Relaxed structures from a DFT study of C on Ca's site in CaF2 (Fm-3m)

They can include metastable forms and reference structures, such as a clean host or a free molecule. Learned potentials proposed many of the starting structures, and made any amorphous part.

A periodic cell (CCa19F40, charge +2), relaxed in r2SCAN:
60
Lattice="-2.7192 5.4383 8.1575 8.1575 5.4383 2.7192 -8.1575 5.4383 -2.7192" pbc="T T T"
C -7.673 5.874 -2.271
F -6.897 6.762 -1.531
F -4.392 4.123 -1.396
F -4.183 6.896 -1.314
Ca -2.853 2.822 -0.163
Ca -0.027 5.383 0.004
Ca -2.614 8.254 0.036
Ca -5.246 5.511 0.159
F 0.861 10.104 0.829
F -6.744 6.855 1.195
F -1.304 3.726 1.268
F -4.104 9.575 1.339
F -4.03 4.111 1.386
F 1.437 4.113 1.432
F -3.966 6.86 1.396
F 1.34 7.027 1.363
F -1.279 6.566 1.515
F -1.471 9.304 1.662
Ca 2.778 5.526 2.735
Ca -5.38 8.199 2.71
Ca 0.04 2.92 2.849
Ca -2.732 5.431 2.802
Ca -2.786 10.79 2.793
Ca -0.127 8.011 2.896
F 7.396 6.133 3.489
F 1.379 9.534 3.829
F -1.33 12.26 3.83
F -9.318 9.26 3.893
F -1.355 4.141 4.046
F -4.053 6.821 4.04
F 1.415 4.124 4.117
F 1.421 6.786 4.138
F 4.3 6.847 4.072
F -6.718 9.521 4.114
F -4.133 9.564 4.092
F -4.161 12.237 4.087
F -1.381 9.544 4.243
F -1.373 6.803 4.445
Ca 0.062 10.911 5.306
Ca 2.756 8.167 5.42
Ca -2.887 8.258 5.433
Ca 0.065 5.333 5.461
Ca -5.524 10.963 5.451
Ca -2.756 13.584 5.47
F -4.232 7.019 6.708
F 1.38 9.578 6.675
F -1.367 11.993 6.711
F 1.414 12.216 6.663
F 1.13 6.843 6.846
F 4.076 9.492 6.793
F -4.227 9.666 6.786
F -4.109 12.264 6.861
F -1.489 9.154 6.964
F -1.957 6.115 7.345
Ca 0.043 13.451 7.987
Ca 0.204 8.419 8.193
Ca 2.833 10.911 8.182
F 1.307 12.247 9.448
F 4.131 9.532 9.511
F 1.459 9.623 9.545

A periodic cell (CCa19F40), relaxed in r2SCAN:
60
Lattice="-2.7192 5.4383 8.1575 8.1575 5.4383 2.7192 -8.1575 5.4383 -2.7192" pbc="T T T"
F -4.187 4.023 -1.348
F -6.552 7.129 -1.078
Ca -2.729 8.107 -0.109
Ca -2.672 2.673 0.04
Ca -5.46 5.492 -0.028
Ca -0.007 5.469 0.02
F 0.158 0.288 0.117
C 0.718 10.098 0.631
F -0.513 9.312 0.985
F -4.093 4.083 1.328
F -4.092 6.8 1.31
F 4.028 4.048 1.359
F -1.339 4.15 1.445
F 1.337 4.244 1.359
F 4.085 6.716 1.411
F -1.402 6.869 1.371
F 1.381 6.959 1.412
F -3.825 9.501 1.376
F -6.819 6.763 1.46
Ca -2.753 5.427 2.698
Ca 2.76 5.405 2.738
Ca -5.402 8.125 2.708
Ca -0.003 2.735 2.778
Ca -0.023 8.006 2.849
Ca -2.76 10.972 2.799
F -1.399 9.467 3.943
F 1.346 9.48 3.947
F -1.377 6.692 4.048
F -4.051 6.789 4.014
F 1.457 4.076 4.105
F 1.369 6.759 4.114
F 4.016 6.778 4.106
F -6.905 9.455 4.077
F -4.125 9.514 4.093
F -4.091 12.244 4.119
F -1.373 12.199 4.192
F -1.296 4.023 4.339
F 6.643 6.939 4.316
Ca 2.734 8.162 5.438
Ca 0 10.845 5.434
Ca 0.053 5.485 5.473
Ca -2.745 8.122 5.479
Ca -5.454 10.827 5.458
Ca -2.774 13.559 5.482
F -1.15 6.971 6.606
F -4.218 6.929 6.658
F 4.124 9.497 6.742
F 1.447 6.767 6.81
F 1.365 9.497 6.754
F -1.401 9.592 6.767
F -6.74 12.177 6.753
F -4.052 12.164 6.802
F 1.426 12.174 6.814
F -1.304 12.273 6.829
F -4.11 9.544 6.859
F -1.62 14.81 7.481
Ca -0.025 8.177 8.147
Ca 2.785 10.843 8.18
Ca 0.148 13.432 8.179
F 3.947 9.368 9.383

A periodic cell (CCa19F40, charge -2, atomic moments summing to 1.1 μB), relaxed in r2SCAN:
60
Lattice="-2.7192 5.4383 8.1575 8.1575 5.4383 2.7192 -8.1575 5.4383 -2.7192" pbc="T T T"
F -4.064 4.061 -1.34
F -6.55 7.09 -1.107
Ca -2.685 2.676 0.003
Ca -5.423 5.482 0.001
Ca 0.01 5.453 0.008
Ca -2.701 8.197 -0.018
F 0.298 10.609 0.297
C 1.069 9.851 1.071
F -4.071 4.088 1.343
F -1.362 4.102 1.315
F -4.068 6.837 1.339
F -1.35 6.755 1.327
F 4.021 4.087 1.373
F 1.319 4.19 1.382
F 4.038 6.775 1.379
F 1.361 6.877 1.401
F -4.18 9.56 1.358
F -6.789 6.772 1.461
F -1.629 9.308 1.597
Ca -0.018 2.712 2.719
Ca -2.72 5.443 2.677
Ca 2.678 5.456 2.727
Ca -5.423 8.169 2.727
Ca -0.043 8.18 2.73
Ca -2.705 10.889 2.732
F -9.27 9.296 3.823
F -1.392 4.103 3.984
F -4.071 6.786 4.026
F -1.386 6.792 4.028
F 1.321 4.066 4.102
F 1.327 6.805 4.1
F 4.019 6.806 4.08
F -6.695 9.538 4.104
F -4.025 9.503 4.089
F 1.393 9.504 4.076
F -4.05 12.245 4.079
F 6.657 6.922 4.246
F -1.32 9.528 4.186
F -1.332 12.23 4.162
Ca -0.01 5.447 5.449
Ca 2.729 8.161 5.438
Ca -2.707 13.625 5.448
Ca -2.699 8.118 5.485
Ca -5.382 10.871 5.45
Ca 0.017 10.873 5.488
F -4.191 6.913 6.679
F -1.189 6.922 6.672
F 4.081 9.528 6.74
F 1.441 6.793 6.811
F -4.053 9.545 6.802
F 1.38 9.517 6.805
F -6.697 12.213 6.781
F -4.025 12.215 6.793
F 1.389 12.246 6.837
F -1.349 9.535 6.854
F -1.333 12.18 6.852
Ca 0.015 13.611 8.146
Ca 0.005 8.145 8.161
Ca 2.755 10.877 8.195
F 3.958 9.387 9.381

A periodic cell (CCa19F40, charge -4, atomic moments summing to 1 μB), relaxed in r2SCAN:
60
Lattice="-2.7192 5.4383 8.1575 8.1575 5.4383 2.7192 -8.1575 5.4383 -2.7192" pbc="T T T"
C -7.088 6.378 -1.627
Ca -2.785 2.691 -0.052
Ca -5.533 5.561 -0.12
F -5.516 8.057 -0.038
Ca -2.835 8.202 -0.039
F -1.465 4.173 1.206
F -1.388 6.807 1.241
F -4.171 4.032 1.294
F 1.178 4.087 1.277
F 1.287 6.667 1.331
F -3.998 6.71 1.386
F 3.977 6.787 1.353
F -1.514 9.396 1.424
F -4.091 9.596 1.401
F -6.868 6.679 1.564
F 1.654 9.14 1.652
Ca -5.452 8.121 2.55
Ca -2.736 5.357 2.636
Ca 0.093 2.527 2.661
Ca 2.604 5.287 2.674
Ca -0.044 8.175 2.655
Ca -2.664 10.875 2.68
F -1.446 6.737 3.908
F -9.427 9.379 3.931
F -1.413 4.026 3.98
F 3.88 6.735 4.003
F -4.12 6.763 3.999
F 1.243 6.766 4.033
F -6.741 9.446 4.03
F -4.068 9.475 4.01
F -4.056 12.232 4.002
F 1.23 4.111 4.142
F -1.401 9.47 4.114
F 1.265 9.47 4.171
F -1.368 12.155 4.196
F 6.368 7.151 4.368
Ca -2.763 8.097 5.414
Ca 2.657 8.118 5.372
Ca -5.404 10.835 5.352
Ca -2.721 13.603 5.424
Ca -0.077 5.417 5.451
Ca -0.033 10.791 5.513
F -1.121 7.076 6.418
F 1.438 6.704 6.729
F -4.23 6.879 6.668
F -6.704 9.529 6.713
F -4.074 9.503 6.709
F 4.049 9.497 6.704
F -6.589 12.198 6.685
F -4.014 12.162 6.687
F 1.353 9.44 6.821
F -1.42 9.553 6.813
F -1.353 12.214 6.83
F 1.351 12.197 6.849
Ca -2.777 10.871 8.103
Ca -0.02 13.622 8.145
Ca 2.726 10.856 8.153
Ca -0.105 7.995 8.274
F 3.925 9.342 9.349
F 1.327 9.617 9.437

A periodic cell (CCa19F40, charge -3, atomic moments summing to 0.5 μB), relaxed in r2SCAN:
60
Lattice="-2.7192 5.4383 8.1575 8.1575 5.4383 2.7192 -8.1575 5.4383 -2.7192" pbc="T T T"
C -6.907 6.634 -1.475
F -5.907 7.686 -0.445
Ca -5.465 5.42 -0.06
Ca -2.74 2.665 -0.047
Ca -2.738 8.184 -0.048
F -4.124 4.016 1.306
F -1.431 4.122 1.271
F 1.216 4.177 1.3
F -4.07 6.754 1.336
F -1.4 6.775 1.269
F 1.288 6.751 1.329
F -4.165 9.49 1.328
F 3.984 6.775 1.373
F -1.512 9.407 1.437
F 1.517 9.275 1.532
F -6.861 6.701 1.569
Ca -2.749 5.401 2.642
Ca -0.038 2.633 2.691
Ca 2.612 5.367 2.671
Ca -5.477 8.107 2.659
Ca -0.047 8.178 2.661
Ca -2.72 10.848 2.673
F -1.429 6.764 3.931
F -9.419 9.391 3.943
F -1.422 4.073 4.003
F 3.911 6.716 4.041
F -4.112 6.754 4.002
F 1.263 6.773 4.039
F -6.754 9.48 4.047
F -4.074 9.464 4.02
F -4.066 12.225 4.029
F 1.279 4.066 4.1
F -1.389 9.489 4.113
F 1.313 9.476 4.133
F -1.39 12.181 4.161
F 6.445 7.008 4.278
Ca -0.06 5.409 5.432
Ca -2.741 8.093 5.425
Ca 2.684 8.118 5.393
Ca -5.401 10.838 5.379
Ca -2.721 13.617 5.435
Ca -0.035 10.819 5.486
F -1.184 6.972 6.498
F 1.428 6.732 6.737
F -4.212 6.877 6.664
F -6.73 9.501 6.745
F -4.07 9.51 6.737
F 4.052 9.498 6.707
F -6.564 12.197 6.713
F -4.004 12.186 6.72
F -1.39 9.525 6.806
F 1.368 9.473 6.797
F -1.349 12.201 6.816
F 1.351 12.214 6.875
Ca -2.759 10.869 8.111
Ca -0.006 8.055 8.153
Ca 2.723 10.853 8.173
Ca -0.042 13.62 8.151
F 3.95 9.38 9.364
F 1.304 9.552 9.48

A periodic cell (CCa19F40, charge -1, atomic moments summing to 0.6 μB), relaxed in r2SCAN:
60
Lattice="-2.7192 5.4383 8.1575 8.1575 5.4383 2.7192 -8.1575 5.4383 -2.7192" pbc="T T T"
F -4.094 4.038 -1.327
F -6.579 7.042 -1.121
Ca -2.661 2.671 0.04
Ca -5.373 5.51 -0.021
Ca 0.016 5.462 0.02
Ca -2.693 8.192 -0.004
F 0.13 10.802 0.217
C 1.085 9.922 0.362
F -4.058 6.811 1.348
F -1.359 6.751 1.336
F -4.071 4.086 1.35
F -1.338 4.11 1.403
F 4.036 4.083 1.358
F 1.333 4.184 1.388
F 4.072 6.742 1.407
F 1.381 6.912 1.414
F -4.139 9.528 1.362
F -6.776 6.768 1.462
F -1.543 9.348 1.565
Ca -2.713 5.418 2.717
Ca 2.696 5.43 2.749
Ca -0.086 8.125 2.727
Ca -5.412 8.156 2.729
Ca -2.704 10.872 2.736
Ca -0.002 2.716 2.756
F 1.38 9.514 3.841
F -4.059 6.776 4.037
F -1.376 6.762 4.04
F 1.343 4.08 4.119
F 1.32 6.811 4.107
F 4.024 6.787 4.087
F -6.792 9.484 4.103
F -4.064 9.497 4.105
F -4.057 12.233 4.081
F -1.357 4.075 4.197
F -1.328 9.493 4.183
F -9.501 9.554 4.238
F -1.339 12.211 4.168
F 6.66 6.937 4.285
Ca 2.732 8.153 5.412
Ca 0.021 5.473 5.475
Ca -2.715 8.13 5.499
Ca -5.4 10.856 5.452
Ca 0.01 10.867 5.461
Ca -2.742 13.574 5.453
F -4.198 6.908 6.681
F -1.177 6.958 6.666
F 1.382 9.497 6.725
F 4.099 9.494 6.743
F 1.448 6.775 6.812
F -4.067 9.539 6.845
F -6.695 12.22 6.78
F -4.025 12.187 6.797
F 1.415 12.196 6.844
F -1.306 12.288 6.838
F -1.345 9.588 6.859
Ca 0.01 8.162 8.168
Ca 2.784 10.839 8.195
Ca 0.115 13.504 8.191
F 3.978 9.363 9.393

A periodic cell (CCa19F40, charge +1, atomic moments summing to 0.7 μB), relaxed in r2SCAN:
60
Lattice="-2.7192 5.4383 8.1575 8.1575 5.4383 2.7192 -8.1575 5.4383 -2.7192" pbc="T T T"
C -7.816 5.809 -2.137
F -4.338 4.109 -1.364
F -7.022 6.711 -1.429
F -4.223 6.852 -1.348
Ca -2.816 2.779 -0.137
Ca -2.707 8.219 -0.002
Ca -5.286 5.509 0.15
F 0.744 10.045 0.984
F -6.731 6.875 1.266
F 1.34 6.99 1.331
F -4.158 9.554 1.348
F -1.351 3.756 1.351
F -4.047 4.094 1.372
F 1.385 4.064 1.404
F -1.308 6.566 1.431
F -3.997 6.836 1.402
F -1.58 9.214 1.642
Ca 2.746 5.486 2.724
Ca -2.712 5.415 2.789
Ca -0.119 8.028 2.824
Ca -5.383 8.189 2.762
Ca -2.775 10.735 2.816
Ca 0.039 2.921 2.897
F 7.25 6.083 3.639
F 1.358 9.55 3.811
F -1.286 12.202 3.815
F -9.393 9.415 4.035
F -1.37 4.105 4.126
F -4.056 6.785 4.072
F 1.422 6.823 4.101
F 4.303 6.805 4.084
F -6.726 9.531 4.127
F -4.03 12.214 4.115
F 1.371 4.171 4.169
F -1.371 6.752 4.187
F -4.078 9.489 4.163
F -1.349 9.481 4.207
Ca 2.798 8.131 5.435
Ca 0.018 10.883 5.357
Ca -2.724 8.122 5.536
Ca -5.449 10.92 5.458
Ca -2.752 13.658 5.52
Ca -0.01 5.467 5.565
F 1.41 9.554 6.649
F -4.211 6.95 6.75
F -1.371 12.178 6.691
F 1.388 12.215 6.713
F 1.432 6.847 6.815
F 4.084 9.49 6.794
F -4.151 9.608 6.835
F -1.351 9.565 6.833
F -1.26 6.896 6.887
F -4.123 12.252 6.852
Ca 0.103 8.297 8.046
Ca 0.037 13.519 8.004
Ca -2.713 10.874 8.142
Ca 2.791 10.89 8.189
F 4.038 9.505 9.524
F 1.352 9.565 9.487
F 1.291 12.249 9.471

A periodic cell (CCa19F40, charge +2), relaxed in HSE06:
60
Lattice="-2.7192 5.4383 8.1575 8.1575 5.4383 2.7192 -8.1575 5.4383 -2.7192" pbc="T T T"
C -7.668 5.893 -2.262
F -6.905 6.769 -1.538
F -4.391 4.117 -1.38
F -4.192 6.893 -1.314
Ca -2.854 2.818 -0.162
Ca -0.024 5.383 0.006
Ca -2.616 8.261 0.037
Ca -5.246 5.511 0.165
F 0.855 10.137 0.823
F -6.743 6.856 1.19
F -1.305 3.715 1.271
F -4.113 9.574 1.343
F -4.03 4.115 1.389
F 1.438 4.127 1.441
F -3.969 6.853 1.399
F 1.333 7.039 1.351
F -1.277 6.549 1.529
F -1.482 9.283 1.665
Ca 2.789 5.527 2.733
Ca -5.379 8.193 2.715
Ca -2.735 5.423 2.808
Ca -2.784 10.788 2.792
Ca 0.031 2.919 2.855
Ca -0.115 8.014 2.897
F 7.414 6.14 3.485
F 1.379 9.533 3.816
F -1.336 12.257 3.813
F -9.311 9.245 3.886
F -1.351 4.148 4.045
F -4.044 6.816 4.038
F 1.4 4.12 4.128
F 1.446 6.784 4.133
F 4.319 6.841 4.069
F -6.705 9.523 4.118
F -4.114 9.555 4.091
F -4.18 12.231 4.094
F -1.381 9.546 4.247
F -1.349 6.81 4.447
Ca 0.065 10.908 5.292
Ca 2.765 8.167 5.419
Ca -2.877 8.255 5.435
Ca 0.074 5.333 5.471
Ca -5.531 10.968 5.458
Ca -2.767 13.594 5.481
F -4.251 7.036 6.685
F 1.374 9.569 6.663
F -1.366 11.978 6.703
F 1.403 12.224 6.659
F 1.116 6.837 6.848
F 4.078 9.493 6.794
F -4.234 9.676 6.789
F -4.107 12.271 6.876
F -1.487 9.147 6.965
F -1.966 6.122 7.367
Ca 0.044 13.45 7.99
Ca 0.208 8.421 8.185
Ca 2.84 10.913 8.183
F 1.303 12.247 9.447
F 4.104 9.514 9.49
F 1.454 9.629 9.531

A periodic cell (CCa19F40, charge +1, net moment 1 μB), relaxed in HSE06:
60
Lattice="-2.7192 5.4383 8.1575 8.1575 5.4383 2.7192 -8.1575 5.4383 -2.7192" pbc="T T T"
C -7.819 5.815 -2.108
F -7.024 6.72 -1.487
F -4.345 4.097 -1.352
F -4.242 6.853 -1.344
Ca -2.822 2.78 -0.132
Ca -2.713 8.217 -0.004
Ca -5.271 5.5 0.166
F 0.733 10.073 1
F -6.723 6.878 1.242
F 1.333 7.008 1.317
F -1.355 3.728 1.358
F -4.047 4.097 1.381
F 1.379 4.078 1.419
F -1.307 6.541 1.442
F -3.996 6.835 1.411
F -4.17 9.555 1.351
F -1.597 9.191 1.649
Ca 2.744 5.488 2.723
Ca -2.716 5.404 2.796
Ca -0.109 8.021 2.827
Ca -5.391 8.185 2.764
Ca -2.774 10.735 2.823
Ca 0.028 2.931 2.911
F 7.27 6.086 3.659
F 1.357 9.551 3.795
F -1.279 12.19 3.796
F -9.384 9.408 4.034
F -1.378 4.106 4.134
F -4.051 6.782 4.076
F 1.444 6.829 4.1
F 4.321 6.798 4.08
F -6.714 9.533 4.138
F -4.032 12.204 4.121
F 1.358 4.172 4.176
F -1.361 6.749 4.171
F -4.07 9.486 4.153
F -1.347 9.477 4.216
Ca 0.015 10.886 5.346
Ca 2.814 8.128 5.438
Ca -2.718 8.118 5.544
Ca -5.446 10.924 5.468
Ca -2.758 13.664 5.529
Ca -0.01 5.465 5.578
F 1.399 9.546 6.633
F -4.22 6.96 6.74
F -1.377 12.181 6.678
F 1.376 12.222 6.705
F 1.453 6.843 6.819
F -1.219 6.934 6.832
F 4.083 9.49 6.8
F -4.161 9.613 6.841
F -1.353 9.58 6.848
F -4.129 12.256 6.862
Ca 0.112 8.308 8.037
Ca 0.04 13.511 7.999
Ca -2.72 10.874 8.144
Ca 2.798 10.893 8.188
F 4.008 9.483 9.499
F 1.348 9.577 9.478
F 1.29 12.244 9.47

A periodic cell (CCa19F40), relaxed in HSE06:
60
Lattice="-2.7192 5.4383 8.1575 8.1575 5.4383 2.7192 -8.1575 5.4383 -2.7192" pbc="T T T"
F -4.201 4.021 -1.353
F -6.546 7.141 -1.077
Ca -2.73 8.099 -0.114
Ca -5.471 5.484 -0.036
Ca -0.006 5.474 0.018
F 0.162 0.264 0.129
Ca -2.679 2.673 0.052
C 0.71 10.087 0.626
F -0.49 9.301 0.976
F -4.088 4.086 1.336
F -4.109 6.798 1.305
F 4.018 4.037 1.361
F 1.334 4.257 1.353
F 4.078 6.711 1.416
F -1.403 6.87 1.367
F 1.386 6.968 1.422
F -3.79 9.508 1.37
F -1.332 4.151 1.457
F -6.817 6.761 1.472
Ca -2.748 5.43 2.691
Ca 2.763 5.401 2.738
Ca -5.399 8.125 2.714
Ca 0.001 2.729 2.781
Ca -0.02 8.006 2.847
Ca -2.767 10.978 2.809
F -1.4 9.47 3.914
F 1.339 9.479 3.934
F -1.367 6.696 4.038
F -4.046 6.787 4.01
F 1.485 4.069 4.099
F 1.354 6.76 4.116
F 4.002 6.774 4.115
F -6.924 9.458 4.08
F -4.145 9.517 4.102
F -4.08 12.247 4.12
F -1.374 12.191 4.197
F 6.622 6.954 4.33
F -1.291 4.031 4.367
Ca 2.735 8.174 5.434
Ca -0.004 10.851 5.438
Ca 0.069 5.489 5.468
Ca -2.744 8.122 5.478
Ca -5.458 10.825 5.46
Ca -2.77 13.555 5.477
F -4.233 6.948 6.643
F -1.139 6.978 6.594
F 1.362 9.496 6.74
F 4.131 9.503 6.732
F 1.458 6.762 6.804
F -1.406 9.593 6.761
F -6.726 12.174 6.759
F -4.045 12.162 6.8
F 1.426 12.183 6.833
F -1.297 12.275 6.837
F -4.119 9.544 6.871
F -1.621 14.81 7.501
Ca -0.022 8.171 8.14
Ca 2.786 10.842 8.182
Ca 0.149 13.428 8.191
F 3.921 9.346 9.354

A periodic cell (CCa19F40, charge -1, net moment 1 μB), relaxed in HSE06:
60
Lattice="-2.7192 5.4383 8.1575 8.1575 5.4383 2.7192 -8.1575 5.4383 -2.7192" pbc="T T T"
F -4.112 4.043 -1.328
F -6.571 7.044 -1.113
Ca -2.66 2.664 0.039
Ca -5.364 5.527 -0.018
Ca 0.014 5.46 0.023
Ca -2.677 8.197 -0.004
F 0.149 10.783 0.213
F -4.072 4.091 1.35
F -1.353 6.744 1.338
F -4.055 6.816 1.346
F -1.338 4.108 1.406
F 4.034 4.081 1.356
F 1.332 4.197 1.392
F 4.06 6.746 1.409
F 1.377 6.93 1.416
F -4.145 9.528 1.36
F -6.774 6.767 1.472
F -1.546 9.34 1.576
Ca -0.002 2.704 2.75
Ca -2.712 5.416 2.712
Ca 2.694 5.434 2.748
Ca -0.101 8.121 2.731
Ca -5.413 8.152 2.733
Ca -2.692 10.872 2.731
F 1.376 9.52 3.82
F -4.055 6.773 4.029
F -1.378 6.759 4.034
F 1.34 4.081 4.12
F 1.318 6.813 4.106
F 4.018 6.784 4.087
F -6.797 9.486 4.101
F -4.067 9.498 4.104
F -4.053 12.228 4.08
F -1.36 4.071 4.206
F -9.495 9.543 4.239
F -1.325 9.494 4.193
F -1.337 12.21 4.178
F 6.651 6.943 4.288
Ca 2.737 8.152 5.406
Ca 0.022 5.489 5.471
Ca -2.715 8.12 5.506
Ca -5.399 10.856 5.453
Ca 0.01 10.871 5.464
Ca -2.754 13.567 5.453
F -4.205 6.918 6.675
F -1.166 6.965 6.658
F 1.381 9.493 6.714
F 4.098 9.497 6.739
F 1.456 6.773 6.808
F -4.07 9.541 6.847
F -6.683 12.22 6.782
F -4.017 12.178 6.796
F -1.303 12.291 6.846
F -1.347 9.594 6.865
F 1.407 12.201 6.851
Ca 0.002 8.153 8.171
Ca 2.786 10.85 8.2
Ca 0.122 13.501 8.198
C -1.63 15.351 8.513
F 3.966 9.354 9.375

A periodic cell (CCa19F40, charge -2, net moment 2 μB), relaxed in HSE06:
60
Lattice="-2.7192 5.4383 8.1575 8.1575 5.4383 2.7192 -8.1575 5.4383 -2.7192" pbc="T T T"
F -4.069 4.06 -1.341
F -6.547 7.097 -1.102
Ca -2.683 2.674 0.002
Ca -5.422 5.489 -0.001
Ca 0.009 5.455 0.008
Ca -2.696 8.198 -0.018
F 0.31 10.598 0.309
C 1.078 9.842 1.08
F -4.072 4.089 1.342
F -1.363 4.102 1.311
F -1.351 6.75 1.325
F -4.068 6.837 1.339
F 4.02 4.088 1.375
F 1.316 4.198 1.382
F 4.036 6.775 1.381
F 1.36 6.883 1.403
F -4.185 9.56 1.357
F -6.79 6.773 1.466
F -1.637 9.305 1.6
Ca -0.019 2.711 2.716
Ca -2.719 5.442 2.674
Ca 2.675 5.457 2.727
Ca -5.424 8.17 2.727
Ca -0.053 8.18 2.73
Ca -2.699 10.888 2.73
F -9.266 9.293 3.815
F -1.394 4.103 3.979
F -4.07 6.785 4.024
F -1.389 6.789 4.027
F 1.318 4.068 4.102
F 1.325 6.805 4.101
F 4.015 6.806 4.08
F -6.689 9.539 4.103
F -4.023 9.504 4.089
F 1.393 9.503 4.072
F -4.048 12.245 4.077
F 6.651 6.928 4.249
F -1.319 9.528 4.192
F -1.331 12.23 4.164
Ca 2.729 8.162 5.436
Ca -0.013 5.447 5.453
Ca -2.698 8.116 5.488
Ca -5.383 10.872 5.45
Ca 0.016 10.873 5.489
Ca -2.705 13.626 5.452
F -4.196 6.917 6.675
F -1.184 6.927 6.667
F 4.081 9.528 6.737
F 1.444 6.794 6.81
F -4.053 9.546 6.8
F 1.38 9.516 6.805
F -6.691 12.215 6.78
F -4.022 12.211 6.791
F 1.391 12.243 6.838
F -1.349 9.536 6.858
F -1.331 12.175 6.854
Ca 0.015 13.611 8.139
Ca 0.002 8.143 8.164
Ca 2.757 10.877 8.198
F 3.952 9.382 9.374

A periodic cell (CCa19F40, charge -3, net moment 1 μB), relaxed in HSE06:
60
Lattice="-2.7192 5.4383 8.1575 8.1575 5.4383 2.7192 -8.1575 5.4383 -2.7192" pbc="T T T"
C -6.915 6.631 -1.476
F -5.906 7.685 -0.444
Ca -5.463 5.419 -0.06
Ca -2.736 8.181 -0.052
Ca -2.741 2.664 -0.048
F -4.128 4.012 1.305
F -1.438 4.129 1.261
F 1.21 4.189 1.297
F -4.068 6.748 1.341
F -1.397 6.778 1.255
F 1.284 6.755 1.331
F -4.171 9.487 1.325
F 3.983 6.777 1.386
F -1.528 9.398 1.448
F 1.521 9.279 1.535
F -6.862 6.696 1.59
Ca -2.748 5.402 2.634
Ca -0.041 2.632 2.695
Ca 2.603 5.37 2.673
Ca -5.478 8.106 2.663
Ca -0.049 8.181 2.655
Ca -2.723 10.847 2.674
F -1.437 6.761 3.919
F -9.404 9.382 3.93
F -1.432 4.074 4.002
F 3.896 6.716 4.042
F -4.11 6.753 4.002
F 1.253 6.776 4.039
F -4.072 9.468 4.02
F -4.066 12.222 4.026
F 1.276 4.069 4.106
F -6.75 9.483 4.055
F -1.382 9.491 4.112
F 1.308 9.472 4.141
F -1.385 12.178 4.164
F 6.439 7.003 4.276
Ca -0.061 5.41 5.429
Ca -2.739 8.095 5.423
Ca 2.68 8.117 5.393
Ca -5.388 10.836 5.38
Ca -2.716 13.614 5.437
Ca -0.033 10.821 5.495
F -1.182 6.973 6.488
F 1.433 6.727 6.738
F -4.225 6.89 6.653
F -6.726 9.503 6.741
F -4.061 9.512 6.736
F 4.054 9.499 6.703
F -6.548 12.192 6.704
F -3.982 12.184 6.718
F -1.389 9.532 6.804
F 1.369 9.473 6.799
F -1.34 12.204 6.825
F 1.355 12.213 6.888
Ca -2.752 10.87 8.111
Ca -0.004 8.054 8.151
Ca 2.721 10.856 8.177
Ca -0.04 13.62 8.157
F 3.936 9.368 9.35
F 1.304 9.56 9.486

A periodic cell (CCa19F40, charge -4, net moment 2 μB), relaxed in HSE06:
60
Lattice="-2.7192 5.4383 8.1575 8.1575 5.4383 2.7192 -8.1575 5.4383 -2.7192" pbc="T T T"
C -7.075 6.408 -1.611
Ca -2.785 2.688 -0.053
Ca -5.537 5.562 -0.12
F -5.514 8.06 -0.033
Ca -2.833 8.2 -0.04
F -1.471 4.182 1.197
F -1.382 6.809 1.228
F -4.169 4.022 1.295
F 1.173 4.085 1.276
F 1.282 6.66 1.332
F -3.993 6.707 1.393
F 3.978 6.792 1.36
F -1.518 9.394 1.434
F -4.089 9.597 1.403
F -6.872 6.679 1.572
F 1.645 9.141 1.646
Ca -5.455 8.121 2.546
Ca -2.736 5.359 2.63
Ca 0.087 2.53 2.663
Ca 2.599 5.281 2.674
Ca -0.046 8.171 2.65
Ca -2.669 10.871 2.683
F -1.454 6.731 3.897
F -9.415 9.378 3.924
F -1.428 4.03 3.983
F 3.864 6.735 3.999
F -4.12 6.762 4.003
F 1.233 6.77 4.033
F -6.741 9.449 4.037
F -4.069 9.476 4.016
F -4.054 12.23 4.001
F 1.227 4.119 4.148
F -1.397 9.468 4.11
F 1.256 9.464 4.18
F -1.369 12.146 4.2
F 6.364 7.137 4.364
Ca -0.076 5.419 5.444
Ca -2.764 8.098 5.41
Ca 2.654 8.116 5.37
Ca -5.394 10.831 5.354
Ca -2.718 13.603 5.426
Ca -0.032 10.793 5.519
F -1.125 7.069 6.413
F 1.446 6.694 6.726
F -4.237 6.885 6.661
F -6.696 9.526 6.708
F -4.064 9.501 6.708
F 4.049 9.498 6.7
F -6.579 12.197 6.68
F -3.998 12.161 6.684
F 1.356 9.444 6.816
F -1.421 9.563 6.808
F -1.348 12.219 6.838
F 1.351 12.193 6.858
Ca -2.771 10.87 8.102
Ca 2.724 10.859 8.153
Ca -0.016 13.617 8.15
Ca -0.101 7.996 8.272
F 3.922 9.341 9.345
F 1.334 9.628 9.443

A periodic cell (CCa19F40, charge +2), relaxed in DD-RSH-CAM:
60
Lattice="-2.7192 5.4383 8.1575 8.1575 5.4383 2.7192 -8.1575 5.4383 -2.7192" pbc="T T T"
C -7.675 5.888 -2.268
F -6.932 6.744 -1.561
F -4.374 4.124 -1.369
F -4.206 6.897 -1.314
Ca -2.847 2.82 -0.161
Ca -0.03 5.377 0.004
Ca -2.627 8.264 0.036
Ca -5.224 5.511 0.178
F 0.841 10.15 0.81
F -6.74 6.856 1.172
F -1.294 3.709 1.27
F -4.026 4.118 1.39
F 1.441 4.109 1.447
F -3.97 6.852 1.401
F 1.343 7.034 1.352
F -4.113 9.58 1.351
F -1.27 6.538 1.546
F -1.5 9.27 1.681
Ca 2.786 5.526 2.731
Ca -5.378 8.194 2.712
Ca -2.737 5.433 2.813
Ca -2.784 10.783 2.806
Ca 0.031 2.938 2.866
Ca -0.116 8.009 2.9
F 7.424 6.124 3.469
F 1.386 9.546 3.824
F -1.325 12.262 3.813
F -9.29 9.238 3.875
F -1.345 4.159 4.041
F -4.044 6.823 4.038
F 1.4 4.121 4.133
F 1.443 6.787 4.136
F 4.309 6.836 4.068
F -6.704 9.523 4.114
F -4.115 9.551 4.089
F -4.171 12.234 4.098
F -1.38 9.547 4.254
F -1.345 6.814 4.445
Ca 0.066 10.916 5.285
Ca 2.772 8.164 5.419
Ca -2.876 8.26 5.437
Ca 0.083 5.334 5.467
Ca -5.529 10.966 5.454
Ca -2.768 13.601 5.488
F -4.259 7.051 6.671
F 1.375 9.571 6.666
F -1.356 11.98 6.708
F 1.401 12.228 6.651
F 4.078 9.501 6.784
F -4.236 9.672 6.781
F 1.123 6.838 6.857
F -4.114 12.264 6.878
F -1.494 9.135 6.982
F -1.98 6.107 7.379
Ca 0.055 13.449 7.987
Ca 0.215 8.431 8.183
Ca 2.838 10.923 8.184
F 4.066 9.487 9.461
F 1.442 9.634 9.527
F 1.304 12.258 9.45
